Relaxed structures: Bi2Se

Biaxial strain was applied to Bi2Se in the (10-10) plane. Positive strain is tensile. The atoms and the rest of the lattice relaxed, so that the only stress is the imposed one.

Bi2Se (P-3m1), -2.4% biaxial strain in the (10-10) plane, relaxed in PBEsol (VASP):
{"group": "C2/m", "cell": {"a": 7.578, "b": 4.068, "c": 23.393, "beta": 90.27}, "sites": [["Bi", "4i", 0.0104, 0, 0.8672], ["Bi", "4i", 0.157, 0.5, 0.54], ["Bi", "4i", 0.163, 0.5, 0.2947], ["Bi", "4i", 0.1762, 0.5, 0.0518], ["Se", "4i", 0.0093, 0, 0.6355], ["Se", "4i", 0.1601, 0.5, 0.7787]]}

Bi2Se (P-3m1), -1.2% biaxial strain in the (10-10) plane, relaxed in PBEsol (VASP):
{"group": "C2/m", "cell": {"a": 7.318, "b": 4.118, "c": 23.692, "beta": 90.63}, "sites": [["Bi", "4i", 0.0025, 0, 0.8678], ["Bi", "4i", 0.1658, 0.5, 0.2946], ["Bi", "4i", 0.1659, 0.5, 0.5404], ["Bi", "4i", 0.1662, 0.5, 0.0516], ["Se", "4i", 0.0014, 0, 0.6353], ["Se", "4i", 0.167, 0.5, 0.7786]]}

Bi2Se (P-3m1), +1.2% biaxial strain in the (10-10) plane, relaxed in PBEsol (VASP):
{"group": "C2/m", "cell": {"a": 7.121, "b": 4.218, "c": 24.266, "beta": 90.73}, "sites": [["Bi", "4i", 0.0036, 0, 0.8675], ["Bi", "4i", 0.1672, 0.5, 0.4602], ["Bi", "4i", 0.1678, 0.5, 0.7055], ["Bi", "4i", 0.1683, 0.5, 0.947], ["Se", "4i", 0.001, 0, 0.6364], ["Se", "4i", 0.1661, 0.5, 0.2221]]}

Bi2Se (P-3m1), +2.4% biaxial strain in the (10-10) plane, relaxed in PBEsol (VASP):
{"group": "C2/m", "cell": {"a": 7.038, "b": 4.268, "c": 24.557, "beta": 91.35}, "sites": [["Bi", "4i", 0.0065, 0, 0.867], ["Bi", "4i", 0.168, 0.5, 0.4605], ["Bi", "4i", 0.1691, 0.5, 0.7054], ["Bi", "4i", 0.1696, 0.5, 0.9458], ["Se", "4i", 0.0025, 0, 0.6369], ["Se", "4i", 0.1653, 0.5, 0.2227]]}

Bi2Se (P-3m1), +2.4% biaxial strain in the (10-10) plane, relaxed in r2SCAN (VASP):
{"group": "C2/m", "cell": {"a": 7.175, "b": 4.33, "c": 25.054, "beta": 90.63}, "sites": [["Bi", "4i", 0.0173, 0, 0.8666], ["Bi", "4i", 0.1697, 0.5, 0.4631], ["Bi", "4i", 0.1719, 0.5, 0.7054], ["Bi", "4i", 0.1753, 0.5, 0.941], ["Se", "4i", 0.0057, 0, 0.6398], ["Se", "4i", 0.1657, 0.5, 0.2254]]}

Bi2Se (P-3m1), +2.4% biaxial strain in the (10-10) plane, other dimensions held, relaxed in PBEsol (VASP):
{"group": "C2/m", "cell": {"a": 7.219, "b": 4.268, "c": 24.555, "beta": 90.0}, "sites": [["Bi", "4i", 0.0056, 0, 0.1326], ["Bi", "4i", 0.1666, 0.5, 0.0548], ["Bi", "4i", 0.1689, 0.5, 0.5388], ["Bi", "4i", 0.1692, 0.5, 0.2942], ["Se", "4i", 0.0045, 0, 0.3619], ["Se", "4i", 0.1669, 0.5, 0.7771]]}
